Relaxed structures: BiAlO3

Films of BiAlO3 with (11-20) faces were cut to different thicknesses. Each has the bulk's composition, and bare surfaces. Indices refer to the conventional cell of the ordered crystal (R3c). The in-plane lattice was held at the bulk's, and all atoms relaxed.

The (11-20) surface of BiAlO3 (R3c), 5.4 Å film, relaxed in PBEsol (VASP):
20
Lattice="7.6054 -0.0002 0 -0.0437 5.3931 0 0 0 18.1991" pbc="T T F"
Bi 0.213 2.365 7.18
Bi 4.017 2.366 7.185
O 5.925 1.029 7.37
O 2.11 3.698 7.38
O 2.121 1.213 7.925
O 5.913 3.517 7.931
Al 2.094 4.938 8.623
Al 5.896 5.188 8.618
O 0.193 5.063 8.93
O 3.995 5.063 8.925
O 0.215 2.366 9.269
O 4.017 2.366 9.274
Al 2.115 2.242 9.576
Al 5.918 2.491 9.582
O 5.935 0.821 10.268
O 2.099 3.909 10.274
O 2.132 1.002 10.819
O 5.903 3.726 10.83
Bi 0.191 5.062 11.019
Bi 3.995 5.062 11.015

The (11-20) surface of BiAlO3 (R3c), 8.0 Å film, relaxed in PBEsol (VASP):
30
Lattice="7.6054 -0.0002 0 -0.0437 5.3931 0 0 0 20.8805" pbc="T T F"
O 5.962 1.143 6.743
O 1.961 3.515 6.768
Bi 3.849 2.547 7.315
Bi 0.044 2.223 7.677
O 4.008 4.778 7.654
Al 5.793 5.2 7.919
Al 2.132 4.889 7.959
O 0.29 5.32 8.02
O 2.564 1.261 8.74
O 5.922 3.456 8.658
O 5.817 0.8 9.454
O 2.172 3.964 9.519
O 0.259 2.218 10.082
Al 5.942 2.409 10.422
Bi 0.121 5.24 10.39
Al 2.14 2.41 10.458
Bi 3.924 5.24 10.49
O 4.062 2.218 10.799
O 2.014 0.8 11.426
O 5.974 3.964 11.362
O 6.367 1.261 12.141
O 2.12 3.457 12.223
Al 5.935 4.889 12.922
O 4.093 5.32 12.861
Al 1.99 5.2 12.961
Bi 3.847 2.222 13.203
O 0.205 4.778 13.226
Bi 0.046 2.547 13.566
O 2.16 1.144 14.138
O 5.764 3.515 14.112

The (11-20) surface of BiAlO3 (R3c), 10.7 Å film, relaxed in PBEsol (VASP):
40
Lattice="7.6054 -0.0002 0 -0.0437 5.3931 0 0 0 23.5619" pbc="T T F"
O 5.931 1.213 6.708
O 1.98 3.42 6.769
Bi 3.88 2.54 7.45
O 4.003 4.811 7.572
Bi 0.041 2.221 7.665
Al 2.11 4.862 7.91
Al 5.779 5.231 7.877
O 0.283 5.327 7.91
O 5.93 3.53 8.744
O 2.536 1.181 8.83
O 5.806 0.827 9.386
O 2.215 3.935 9.45
O 0.264 2.189 10.083
Al 2.121 2.388 10.408
Al 5.933 2.409 10.397
Bi 0.054 5.247 10.422
Bi 3.834 5.279 10.482
O 4.054 2.324 10.707
O 2.021 0.772 11.51
O 6.223 3.781 11.628
O 6.245 1.084 11.934
O 1.999 3.469 12.052
O 4.032 5.02 12.855
Bi 0.076 2.55 13.14
Bi 3.856 2.582 13.08
Al 2.099 5.085 13.154
Al 5.911 5.106 13.165
O 0.242 4.885 13.478
O 2.236 1.239 14.112
O 5.784 3.524 14.176
O 2.515 3.878 14.732
O 5.952 0.833 14.818
Al 2.132 2.165 15.652
Al 5.801 2.534 15.685
O 0.305 2.631 15.652
Bi 0.019 4.917 15.897
O 4.025 2.115 15.99
Bi 3.858 5.237 16.112
O 2.001 0.724 16.793
O 5.909 3.909 16.854
